Relaxed structures: TaMoCo3Ni3

In TaMoCo3Ni3, one Ta atom in 4 was replaced by Ti or V. All runs used one cell of 32 atoms, in which the atoms and the lattice relaxed.

TaMoCo3Ni3 (Amm2), relaxed in PBEsol (VASP):
{"group": "Amm2", "cell": {"a": 4.093, "b": 5.079, "c": 8.803}, "sites": [["Co", "2a", 0, 0, 0.8406], ["Co", "4e", 0.5, 0.2435, 0.9169], ["Mo", "2a", 0, 0, 0.3354], ["Ni", "2b", 0.5, 0, 0.164], ["Ni", "4d", 0, 0.2393, 0.0798], ["Ta", "2b", 0.5, 0, 0.6664]]}

Ti substituting for Ta in TaMoCo3Ni3 (Amm2), 1 in 4, relaxed in PBEsol (VASP):
{"group": "Cmm2", "cell": {"a": 8.169, "b": 10.129, "c": 8.792}, "sites": [["Co", "4c", 0.25, 0.25, 0.3414], ["Co", "4d", 0.249, 0.5, 0.8397], ["Co", "4e", 0, 0.1215, 0.9172], ["Co", "4e", 0, 0.1285, 0.4177], ["Co", "4e", 0, 0.3723, 0.4178], ["Co", "4e", 0, 0.3791, 0.9157], ["Mo", "4c", 0.25, 0.25, 0.8345], ["Mo", "4d", 0.2497, 0.5, 0.3357], ["Ni", "2a", 0, 0, 0.1641], ["Ni", "2b", 0, 0.5, 0.1634], ["Ni", "4e", 0, 0.2511, 0.6636], ["Ni", "8f", 0.2485, 0.3705, 0.5804], ["Ni", "8f", 0.2499, 0.1197, 0.0795], ["Ta", "2a", 0, 0, 0.6666], ["Ta", "4e", 0, 0.2506, 0.1666], ["Ti", "2b", 0, 0.5, 0.6668]]}

V substituting for Ta in TaMoCo3Ni3 (Amm2), 1 in 4, relaxed in PBEsol (VASP):
{"group": "Cmm2", "cell": {"a": 8.158, "b": 10.119, "c": 8.767}, "sites": [["Co", "4c", 0.25, 0.25, 0.3423], ["Co", "4d", 0.2458, 0.5, 0.8368], ["Co", "4e", 0, 0.1216, 0.9163], ["Co", "4e", 0, 0.1288, 0.4181], ["Co", "4e", 0, 0.3738, 0.4205], ["Co", "4e", 0, 0.3799, 0.9127], ["Mo", "4c", 0.25, 0.25, 0.8348], ["Mo", "4d", 0.2498, 0, 0.3356], ["Ni", "2a", 0, 0, 0.164], ["Ni", "2b", 0, 0.5, 0.1636], ["Ni", "4e", 0, 0.2528, 0.6638], ["Ni", "8f", 0.2462, 0.372, 0.582], ["Ni", "8f", 0.2496, 0.3805, 0.0789], ["Ta", "2a", 0, 0, 0.6661], ["Ta", "4e", 0, 0.2503, 0.1668], ["V", "2b", 0, 0.5, 0.6676]]}
